Computed properties of MgCo7O8 (P3m1)

This crystal was built from MgZn7O8 (P3m1; itself made from ZnO by substitution) by replacing Zn by Co.

How was it computed?
PBE: plane-wave DFT (VASP), gave the structure
LDA+U: local-orbital DFT (SIESTA; U = 4 eV on Co 3d), at the PBE geometry
SevenNet-0: machine-learned potential, relaxed for itself

Computing times, on virtual CPUs of a shared server
Method | k-points | One run
PBE (VASP) | 11×11×2 | not given
LDA+U (SIESTA) | 11×11×2 | 7.5 min on 4 CPUs
SevenNet-0 | n/a | under 1 s on 1 CPU
One run is the wall time to compute the 16-atom cell from scratch, at fixed geometry with those k-points, plus any analysis of its bands, orbitals and charges, which differs between methods.

Bulk MgCo7O8 was computed with parallel spins. At its relaxed geometry under PBE, the lower of two antiparallel starts ends about 45 meV per magnetic atom lower, so the moment, gap and stability given are not the ground state's.

Where are the atoms?
The crystal is trigonal (P3m1). Its primitive cell in fractional coordinates:
a, b, c = 3.235, 3.235, 20.87 Å; α, β, γ = 90°, 90°, 120°
O 0.6667 0.3333 0.2202
O 0.3333 0.6667 0.0954
O 0.6667 0.3333 0.4698
O 0.3333 0.6667 0.345
O 0.6667 0.3333 0.7197
O 0.3333 0.6667 0.5949
O 0.6667 0.3333 0.9705
O 0.3333 0.6667 0.8438
Mg 0.3333 0.6667 0.7477
Co 0.6667 0.3333 0.1258
Co 0.3333 0.6667 0.0011
Co 0.6667 0.3333 0.3755
Co 0.3333 0.6667 0.2506
Co 0.6667 0.3333 0.624
Co 0.3333 0.6667 0.5001
Co 0.6667 0.3333 0.8766

What is known of its stability?
At 0 K, SevenNet-0 finds no imaginary vibration in a supercell of 64 atoms.

What does the calculation predict?
Band gap (eV): PBE gives 0.00, LDA+U gives 0.62
Formation energy (eV/atom): PBE gives −0.912
Spin moment per atom (μB): PBE gives 1.30, LDA+U gives 1.31
Volume per atom (Å³): PBE gives 11.82, SevenNet-0 gives 12.24

It has no band gap in PBE.